Relaxed structures: Hf2MnRh

One point defect at a time was put into Hf2MnRh: Rh-on-Mn antisite; Mn-on-Rh antisite. The perfect cell has 32 atoms. Its lattice was held, and the atoms relaxed.

A neutral Rh-on-Mn antisite in Hf2MnRh (P4/mmm), 32-atom cell, relaxed in r2SCAN:
{"group": "I4/mmm", "cell": {"a": 9.019, "c": 12.792}, "sites": [["Hf", "16n", 0, 0.2491, 0.381], ["Hf", "16n", 0, 0.2543, 0.1215], ["Mn", "2b", 0, 0, 0.5], ["Mn", "4c", 0, 0.5, 0], ["Mn", "8h", 0.2491, 0.2491, 0], ["Rh", "2a", 0, 0, 0], ["Rh", "4d", 0, 0.5, 0.25], ["Rh", "4e", 0, 0, 0.2497], ["Rh", "8f", 0.25, 0.25, 0.25]]}

A neutral Rh-on-Mn antisite in Hf2MnRh (P4/mmm), 32-atom cell, relaxed in PBEsol:
{"group": "I4/mmm", "cell": {"a": 8.948, "c": 12.708}, "sites": [["Hf", "16n", 0, 0.249, 0.381], ["Hf", "16n", 0, 0.2542, 0.1212], ["Mn", "2b", 0, 0, 0.5], ["Mn", "4c", 0, 0.5, 0], ["Mn", "8h", 0.2491, 0.2491, 0], ["Rh", "2a", 0, 0, 0], ["Rh", "4d", 0, 0.5, 0.25], ["Rh", "4e", 0, 0, 0.2495], ["Rh", "8f", 0.25, 0.25, 0.25]]}

A neutral Rh-on-Mn antisite in Hf2MnRh (P4/mmm), 32-atom cell, relaxed in r2SCAN+rVV10:
{"group": "I4/mmm", "cell": {"a": 8.988, "c": 12.757}, "sites": [["Hf", "16n", 0, 0.2491, 0.381], ["Hf", "16n", 0, 0.2542, 0.1215], ["Mn", "2b", 0, 0, 0.5], ["Mn", "4c", 0, 0.5, 0], ["Mn", "8h", 0.249, 0.249, 0], ["Rh", "2a", 0, 0, 0], ["Rh", "4d", 0, 0.5, 0.25], ["Rh", "4e", 0, 0, 0.2497], ["Rh", "8f", 0.25, 0.25, 0.25]]}

A neutral Mn-on-Rh antisite in Hf2MnRh (P4/mmm), 32-atom cell, relaxed in r2SCAN:
{"group": "I4/mmm", "cell": {"a": 9.019, "c": 12.792}, "sites": [["Hf", "16n", 0, 0.2465, 0.1294], ["Hf", "16n", 0, 0.2509, 0.368], ["Mn", "2a", 0, 0, 0], ["Mn", "4d", 0, 0.5, 0.25], ["Mn", "4e", 0, 0, 0.2505], ["Mn", "8f", 0.25, 0.25, 0.25], ["Rh", "2b", 0, 0, 0.5], ["Rh", "4c", 0, 0.5, 0], ["Rh", "8h", 0.2492, 0.2492, 0.5]]}

A neutral Mn-on-Rh antisite in Hf2MnRh (P4/mmm), 32-atom cell, relaxed in PBEsol:
{"group": "I4/mmm", "cell": {"a": 8.948, "c": 12.708}, "sites": [["Hf", "16n", 0, 0.2465, 0.129], ["Hf", "16n", 0, 0.2508, 0.3682], ["Mn", "2a", 0, 0, 0], ["Mn", "4d", 0, 0.5, 0.25], ["Mn", "4e", 0, 0, 0.2505], ["Mn", "8f", 0.25, 0.25, 0.25], ["Rh", "2b", 0, 0, 0.5], ["Rh", "4c", 0, 0.5, 0], ["Rh", "8h", 0.2491, 0.2491, 0.5]]}

A neutral Mn-on-Rh antisite in Hf2MnRh (P4/mmm), 32-atom cell, relaxed in r2SCAN+rVV10:
{"group": "I4/mmm", "cell": {"a": 8.988, "c": 12.757}, "sites": [["Hf", "16n", 0, 0.2465, 0.1293], ["Hf", "16n", 0, 0.2509, 0.3681], ["Mn", "2a", 0, 0, 0], ["Mn", "4d", 0, 0.5, 0.25], ["Mn", "4e", 0, 0, 0.2506], ["Mn", "8f", 0.25, 0.25, 0.25], ["Rh", "2b", 0, 0, 0.5], ["Rh", "4c", 0, 0.5, 0], ["Rh", "8h", 0.2492, 0.2492, 0.5]]}
